Relaxed structures: Sr2TeI2

In Sr2TeI2, every Te atom was replaced by S or Se. Each began in the structure of Sr2TeI2, and the atoms and the lattice relaxed within its symmetry.

Sr2TeI2 (P-3m1), relaxed in rev-vdW-DF2 (VASP):
{"group": "P-3m1", "cell": {"a": 4.727, "c": 10.796}, "sites": [["I", "2d", "1/3", "2/3", 0.3461], ["Sr", "2d", "1/3", "2/3", 0.8216], ["Te", "1a", 0, 0, 0]]}

Sr2TeI2 (P-3m1), relaxed in r2SCAN+rVV10 (VASP):
{"group": "P-3m1", "cell": {"a": 4.743, "c": 10.823}, "sites": [["I", "2d", "1/3", "2/3", 0.345], ["Sr", "2d", "1/3", "2/3", 0.8217], ["Te", "1a", 0, 0, 0]]}

Sr2TeI2 (P-3m1), relaxed in PBEsol+D3(BJ) (SIESTA):
{"group": "P-3m1", "cell": {"a": 4.63, "c": 10.409}, "sites": [["I", "2d", "1/3", "2/3", 0.6451], ["Sr", "2d", "1/3", "2/3", 0.1828], ["Te", "1a", 0, 0, 0]]}

Sr2SI2 (P-3m1), relaxed in rev-vdW-DF2 (VASP):
{"group": "P-3m1", "cell": {"a": 4.454, "c": 10.684}, "sites": [["I", "2d", "1/3", "2/3", 0.6596], ["S", "1a", 0, 0, 0], ["Sr", "2d", "1/3", "2/3", 0.1567]]}

Sr2SI2 (P-3m1), relaxed in PBEsol+D3(BJ) (SIESTA):
{"group": "P-3m1", "cell": {"a": 4.364, "c": 10.353}, "sites": [["I", "2d", "1/3", "2/3", 0.6517], ["S", "1a", 0, 0, 0], ["Sr", "2d", "1/3", "2/3", 0.16]]}

Sr2SeI2 (P-3m1), relaxed in rev-vdW-DF2 (VASP):
{"group": "P-3m1", "cell": {"a": 4.553, "c": 10.733}, "sites": [["I", "2d", "1/3", "2/3", 0.3422], ["Se", "1a", 0, 0, 0], ["Sr", "2d", "1/3", "2/3", 0.8358]]}

Sr2SeI2 (P-3m1), relaxed in r2SCAN+rVV10 (VASP):
{"group": "P-3m1", "cell": {"a": 4.564, "c": 10.763}, "sites": [["I", "2d", "1/3", "2/3", 0.6591], ["Se", "1a", 0, 0, 0], ["Sr", "2d", "1/3", "2/3", 0.1638]]}

Sr2SeI2 (P-3m1), relaxed in PBEsol+D3(BJ) (SIESTA):
{"group": "P-3m1", "cell": {"a": 4.457, "c": 10.392}, "sites": [["I", "2d", "1/3", "2/3", 0.6495], ["Se", "1a", 0, 0, 0], ["Sr", "2d", "1/3", "2/3", 0.1678]]}

Sr2SeI2 (P-3m1), held on the lattice of Sr2TeI2, relaxed in r2SCAN+D3(BJ) (VASP):
{"group": "P-3m1", "cell": {"a": 4.742, "c": 10.839}, "sites": [["I", "2d", "1/3", "2/3", 0.3276], ["Se", "1a", 0, 0, 0], ["Sr", "2d", "1/3", "2/3", 0.8407]]}

Sr2SeI2 (P-3m1), held on the lattice of Sr2TeI2, relaxed in rev-vdW-DF2 (VASP):
{"group": "P-3m1", "cell": {"a": 4.727, "c": 10.796}, "sites": [["I", "2d", "1/3", "2/3", 0.67], ["Se", "1a", 0, 0, 0], ["Sr", "2d", "1/3", "2/3", 0.16]]}

Sr2SeI2 (P-3m1), held on the lattice of Sr2TeI2, relaxed in PBEsol+D3(BJ) (SIESTA):
{"group": "P-3m1", "cell": {"a": 4.63, "c": 10.409}, "sites": [["I", "2d", "1/3", "2/3", 0.6593], ["Se", "1a", 0, 0, 0], ["Sr", "2d", "1/3", "2/3", 0.1648]]}
